Relaxed structures: SrRhCoO6

One point defect at a time was put into SrRhCoO6: O vacancy; O interstitial. The perfect cell has 27 atoms. Its lattice was held, and the atoms relaxed.

SrRhCoO6 (P312), spin-polarized, relaxed in r2SCAN:
{"group": "P312", "cell": {"a": 5.006, "c": 5.387}, "sites": [["Co", "1d", "1/3", "2/3", 0.5], ["O", "6l", 0.0134, 0.3833, 0.6931], ["Rh", "1f", "2/3", "1/3", 0.5], ["Sr", "1a", 0, 0, 0]]}

SrRhCoO6 (P312), spin-polarized, relaxed in PBEsol (doubtful):
{"group": "P312", "cell": {"a": 5.017, "c": 5.227}, "sites": [["Co", "1d", "1/3", "2/3", 0.5], ["O", "6l", 0.0123, 0.3932, 0.6991], ["Rh", "1f", "2/3", "1/3", 0.5], ["Sr", "1a", 0, 0, 0]]}

A neutral O vacancy in SrRhCoO6 (P312), 27-atom cell, spin-polarized, relaxed in PBEsol (doubtful):
26
Lattice="5.0173 0 5.2266 -2.5086 4.3451 5.2266 -2.5086 -4.3451 5.2266" pbc="T T T"
O 1.831 -0.108 3.606
O -0.977 -1.67 3.681
Sr -2.483 -4.286 5.253
Sr 0.021 -0.079 5.294
O -2.075 -0.036 6.65
O 0.965 1.804 6.707
O -1.478 2.619 6.703
O -1.502 -2.605 6.761
O 3.163 -0.084 6.867
O 0.95 -1.47 7.011
Co -2.451 -1.395 7.74
Rh -2.55 1.444 7.786
Rh 2.465 1.495 7.808
Co -0.025 2.904 7.801
Rh 0.008 -2.913 7.91
Co 2.531 -1.403 7.931
O -3.066 -0.09 8.833
O -0.876 1.603 8.771
O 1.511 2.774 8.838
O 1.531 -2.573 8.997
O -1.222 -1.82 8.964
O 2.156 0.067 8.989
Sr 0.01 -0.076 10.426
O 1.107 -1.833 11.981
O -1.936 0.005 12.024
O 0.808 1.673 12.079

A neutral O vacancy in SrRhCoO6 (P312), 27-atom cell, spin-polarized, relaxed in r2SCAN (second run):
26
Lattice="5.0062 0 5.3873 -2.5031 4.3355 5.3873 -2.5031 -4.3355 5.3873" pbc="T T T"
O 1.824 -0.073 3.713
O -1.019 -1.652 3.816
Sr -2.503 -4.207 5.402
Sr 0.075 -0.186 5.451
O -1.414 -2.544 6.914
O -1.923 -0.004 6.907
O 0.888 1.735 6.961
O 3.133 -0.116 7.065
O -1.613 2.768 7.069
O 1.011 -1.537 7.161
Co -2.363 -1.346 7.934
Rh 2.391 1.476 8.036
Rh 0.047 -2.933 8.109
Co 2.529 -1.4 8.135
Rh -2.57 1.448 8.083
Co -0.064 2.883 8.079
O -1.152 -1.725 9.149
O -3.17 -0.109 9.056
O -0.866 1.585 9.062
O 1.5 2.794 9.08
O 2.085 0.067 9.214
O 1.497 -2.535 9.259
Sr 0.048 -0.12 10.784
O 1.144 -1.889 12.415
O -1.92 -0.039 12.408
O 0.821 1.619 12.465

A neutral O interstitial in SrRhCoO6 (P312), 27-atom cell, spin-polarized, relaxed in r2SCAN:
28
Lattice="5.0062 0 5.3874 -2.5031 4.3355 5.3874 -2.5031 -4.3355 5.3874" pbc="T T T"
O -0.885 -1.498 3.706
O 1.874 0.018 3.678
O -0.987 1.765 3.857
Sr 0.001 0.062 5.407
O -1.1 -2.823 6.507
O -2.378 -2.534 6.803
O 1.121 -1.586 7.029
O -1.453 2.756 7.027
O -1.914 -0.032 7.07
O 3.153 0.041 7.091
O 0.857 1.627 7.117
Rh 0.14 -2.79 8.04
Co 2.6 -1.412 8.111
Rh -2.467 1.483 8.096
Co -0.007 2.951 8.13
Co -2.659 -1.358 8.15
Rh 2.433 1.467 8.17
O -1.024 -1.686 9
O 1.721 -2.595 9.176
O 1.928 -0.06 9.189
O -3.077 0.06 9.225
O -0.932 1.722 9.176
O 1.34 2.605 9.289
Sr 0.002 0.048 10.728
Sr 2.422 4.132 10.708
O 0.946 1.738 12.402
O -1.714 -0.089 12.576
O 0.706 -1.337 12.694

A neutral O interstitial in SrRhCoO6 (P312), 27-atom cell, spin-polarized, relaxed in PBEsol (doubtful):
28
Lattice="5.0173 0 5.2266 -2.5086 4.3451 5.2266 -2.5086 -4.3451 5.2266" pbc="T T T"
O -0.951 -1.538 3.628
O 1.899 0.017 3.605
O -0.984 1.8 3.769
Sr 0.008 0.075 5.23
O -1.097 -2.9 6.31
O -2.367 -2.527 6.551
O 1.115 -1.563 6.803
O -1.984 -0.021 6.828
O -1.437 2.701 6.778
O 3.144 0.056 6.852
O 0.863 1.648 6.889
Rh 0.163 -2.848 7.802
Co -2.639 -1.355 7.893
Co 2.587 -1.375 7.858
Rh -2.494 1.493 7.856
Rh 2.447 1.49 7.938
Co -0.015 2.932 7.896
O -1.03 -1.712 8.719
O 1.674 -2.587 8.936
O 1.942 -0.054 8.934
O -0.986 1.805 8.94
O -2.956 0.05 9.009
O 1.326 2.556 9.067
Sr 2.454 4.145 10.336
Sr -0.021 0.035 10.384
O 0.963 1.776 12.034
O -1.698 -0.094 12.181
O 0.72 -1.321 12.314
